Relaxed structures: SnSi7

Biaxial strain was applied to SnSi7 in the (001) plane. Positive strain is tensile. The atoms and the rest of the lattice relaxed, so that the only stress is the imposed one.

SnSi7 (P-4m2), relaxed in rVV10 (VASP):
{"group": "P-4m2", "cell": {"a": 3.979, "c": 11.31}, "sites": [["Si", "1d", 0, 0, 0.5], ["Si", "2f", 0.5, 0.5, 0.2621], ["Si", "2g", 0, 0.5, 0.3811], ["Si", "2g", 0, 0.5, 0.8549], ["Sn", "1a", 0, 0, 0]]}

SnSi7 (P-4m2), relaxed in TPSS (VASP):
{"group": "P-4m2", "cell": {"a": 3.949, "c": 11.221}, "sites": [["Si", "1d", 0, 0, 0.5], ["Si", "2f", 0.5, 0.5, 0.2617], ["Si", "2g", 0, 0.5, 0.3809], ["Si", "2g", 0, 0.5, 0.8555], ["Sn", "1a", 0, 0, 0]]}

SnSi7 (P-4m2), -1% biaxial strain in the (001) plane, relaxed in r2SCAN (VASP):
{"group": "P-4m2", "cell": {"a": 3.9, "c": 11.273}, "sites": [["Si", "1d", 0, 0, 0.5], ["Si", "2f", 0.5, 0.5, 0.2612], ["Si", "2g", 0, 0.5, 0.3807], ["Si", "2g", 0, 0.5, 0.8562], ["Sn", "1a", 0, 0, 0]]}

SnSi7 (P-4m2), -1% biaxial strain in the (001) plane, relaxed in PBEsol (Quantum ESPRESSO):
{"group": "P-4m2", "cell": {"a": 3.894, "c": 11.243}, "sites": [["Si", "1d", 0, 0, 0.5], ["Si", "2f", 0.5, 0.5, 0.2613], ["Si", "2g", 0, 0.5, 0.3807], ["Si", "2g", 0, 0.5, 0.8562], ["Sn", "1a", 0, 0, 0]]}

SnSi7 (P-4m2), -1% biaxial strain in the (001) plane, relaxed in rVV10 (VASP):
{"group": "P-4m2", "cell": {"a": 3.939, "c": 11.395}, "sites": [["Si", "1d", 0, 0, 0.5], ["Si", "2f", 0.5, 0.5, 0.2621], ["Si", "2g", 0, 0.5, 0.3811], ["Si", "2g", 0, 0.5, 0.8549], ["Sn", "1a", 0, 0, 0]]}

SnSi7 (P-4m2), -1% biaxial strain in the (001) plane, relaxed in TPSS (VASP):
{"group": "P-4m2", "cell": {"a": 3.909, "c": 11.308}, "sites": [["Si", "1d", 0, 0, 0.5], ["Si", "2f", 0.5, 0.5, 0.2616], ["Si", "2g", 0, 0.5, 0.3809], ["Si", "2g", 0, 0.5, 0.8556], ["Sn", "1a", 0, 0, 0]]}

SnSi7 (P-4m2), -0.5% biaxial strain in the (001) plane, relaxed in r2SCAN (VASP):
{"group": "P-4m2", "cell": {"a": 3.92, "c": 11.231}, "sites": [["Si", "1d", 0, 0, 0.5], ["Si", "2f", 0.5, 0.5, 0.2612], ["Si", "2g", 0, 0.5, 0.3807], ["Si", "2g", 0, 0.5, 0.8563], ["Sn", "1a", 0, 0, 0]]}

SnSi7 (P-4m2), -0.5% biaxial strain in the (001) plane, relaxed in PBEsol (Quantum ESPRESSO):
{"group": "P-4m2", "cell": {"a": 3.914, "c": 11.197}, "sites": [["Si", "1d", 0, 0, 0.5], ["Si", "2f", 0.5, 0.5, 0.2613], ["Si", "2g", 0, 0.5, 0.3807], ["Si", "2g", 0, 0.5, 0.8562], ["Sn", "1a", 0, 0, 0]]}

SnSi7 (P-4m2), -0.5% biaxial strain in the (001) plane, relaxed in rVV10 (VASP):
{"group": "P-4m2", "cell": {"a": 3.959, "c": 11.353}, "sites": [["Si", "1d", 0, 0, 0.5], ["Si", "2f", 0.5, 0.5, 0.2621], ["Si", "2g", 0, 0.5, 0.3811], ["Si", "2g", 0, 0.5, 0.8549], ["Sn", "1a", 0, 0, 0]]}

SnSi7 (P-4m2), -0.5% biaxial strain in the (001) plane, relaxed in TPSS (VASP):
{"group": "P-4m2", "cell": {"a": 3.929, "c": 11.265}, "sites": [["Si", "1d", 0, 0, 0.5], ["Si", "2f", 0.5, 0.5, 0.2617], ["Si", "2g", 0, 0.5, 0.3809], ["Si", "2g", 0, 0.5, 0.8556], ["Sn", "1a", 0, 0, 0]]}

SnSi7 (P-4m2), +0.5% biaxial strain in the (001) plane, relaxed in r2SCAN (VASP):
{"group": "P-4m2", "cell": {"a": 3.959, "c": 11.146}, "sites": [["Si", "1d", 0, 0, 0.5], ["Si", "2f", 0.5, 0.5, 0.2613], ["Si", "2g", 0, 0.5, 0.3807], ["Si", "2g", 0, 0.5, 0.8563], ["Sn", "1a", 0, 0, 0]]}

SnSi7 (P-4m2), +0.5% biaxial strain in the (001) plane, relaxed in PBEsol (Quantum ESPRESSO):
{"group": "P-4m2", "cell": {"a": 3.953, "c": 11.104}, "sites": [["Si", "1d", 0, 0, 0.5], ["Si", "2f", 0.5, 0.5, 0.2614], ["Si", "2g", 0, 0.5, 0.3807], ["Si", "2g", 0, 0.5, 0.8561], ["Sn", "1a", 0, 0, 0]]}

SnSi7 (P-4m2), +0.5% biaxial strain in the (001) plane, relaxed in rVV10 (VASP):
{"group": "P-4m2", "cell": {"a": 3.999, "c": 11.267}, "sites": [["Si", "1d", 0, 0, 0.5], ["Si", "2f", 0.5, 0.5, 0.2621], ["Si", "2g", 0, 0.5, 0.3811], ["Si", "2g", 0, 0.5, 0.8549], ["Sn", "1a", 0, 0, 0]]}

SnSi7 (P-4m2), +0.5% biaxial strain in the (001) plane, relaxed in TPSS (VASP):
{"group": "P-4m2", "cell": {"a": 3.969, "c": 11.177}, "sites": [["Si", "1d", 0, 0, 0.5], ["Si", "2f", 0.5, 0.5, 0.2617], ["Si", "2g", 0, 0.5, 0.3809], ["Si", "2g", 0, 0.5, 0.8555], ["Sn", "1a", 0, 0, 0]]}

SnSi7 (P-4m2), +1% biaxial strain in the (001) plane, relaxed in r2SCAN (VASP):
{"group": "P-4m2", "cell": {"a": 3.979, "c": 11.104}, "sites": [["Si", "1d", 0, 0, 0.5], ["Si", "2f", 0.5, 0.5, 0.2613], ["Si", "2g", 0, 0.5, 0.3807], ["Si", "2g", 0, 0.5, 0.8563], ["Sn", "1a", 0, 0, 0]]}

SnSi7 (P-4m2), +1% biaxial strain in the (001) plane, relaxed in PBEsol (Quantum ESPRESSO):
{"group": "P-4m2", "cell": {"a": 3.973, "c": 11.056}, "sites": [["Si", "1d", 0, 0, 0.5], ["Si", "2f", 0.5, 0.5, 0.2615], ["Si", "2g", 0, 0.5, 0.3808], ["Si", "2g", 0, 0.5, 0.8561], ["Sn", "1a", 0, 0, 0]]}

SnSi7 (P-4m2), +1% biaxial strain in the (001) plane, relaxed in rVV10 (VASP):
{"group": "P-4m2", "cell": {"a": 4.019, "c": 11.224}, "sites": [["Si", "1d", 0, 0, 0.5], ["Si", "2f", 0.5, 0.5, 0.2622], ["Si", "2g", 0, 0.5, 0.3812], ["Si", "2g", 0, 0.5, 0.8549], ["Sn", "1a", 0, 0, 0]]}

SnSi7 (P-4m2), +1% biaxial strain in the (001) plane, relaxed in TPSS (VASP):
{"group": "P-4m2", "cell": {"a": 3.988, "c": 11.133}, "sites": [["Si", "1d", 0, 0, 0.5], ["Si", "2f", 0.5, 0.5, 0.2618], ["Si", "2g", 0, 0.5, 0.3809], ["Si", "2g", 0, 0.5, 0.8555], ["Sn", "1a", 0, 0, 0]]}

SnSi7 (P-4m2), +1% biaxial strain in the (001) plane, other dimensions held, relaxed in r2SCAN (VASP):
{"group": "P-4m2", "cell": {"a": 3.979, "c": 11.188}, "sites": [["Si", "1d", 0, 0, 0.5], ["Si", "2f", 0.5, 0.5, 0.2612], ["Si", "2g", 0, 0.5, 0.3807], ["Si", "2g", 0, 0.5, 0.8564], ["Sn", "1a", 0, 0, 0]]}

SnSi7 (P-4m2), +1% biaxial strain in the (001) plane, other dimensions held, relaxed in PBEsol (Quantum ESPRESSO):
{"group": "P-4m2", "cell": {"a": 3.973, "c": 11.151}, "sites": [["Si", "1d", 0, 0, 0.5], ["Si", "2f", 0.5, 0.5, 0.2614], ["Si", "2g", 0, 0.5, 0.3807], ["Si", "2g", 0, 0.5, 0.8562], ["Sn", "1a", 0, 0, 0]]}

SnSi7 (P-4m2), +1% biaxial strain in the (001) plane, other dimensions held, relaxed in rVV10 (VASP):
{"group": "P-4m2", "cell": {"a": 4.019, "c": 11.31}, "sites": [["Si", "1d", 0, 0, 0.5], ["Si", "2f", 0.5, 0.5, 0.2621], ["Si", "2g", 0, 0.5, 0.3811], ["Si", "2g", 0, 0.5, 0.855], ["Sn", "1a", 0, 0, 0]]}

SnSi7 (P-4m2), +1% biaxial strain in the (001) plane, other dimensions held, relaxed in TPSS (VASP):
{"group": "P-4m2", "cell": {"a": 3.988, "c": 11.221}, "sites": [["Si", "1d", 0, 0, 0.5], ["Si", "2f", 0.5, 0.5, 0.2617], ["Si", "2g", 0, 0.5, 0.3809], ["Si", "2g", 0, 0.5, 0.8556], ["Sn", "1a", 0, 0, 0]]}
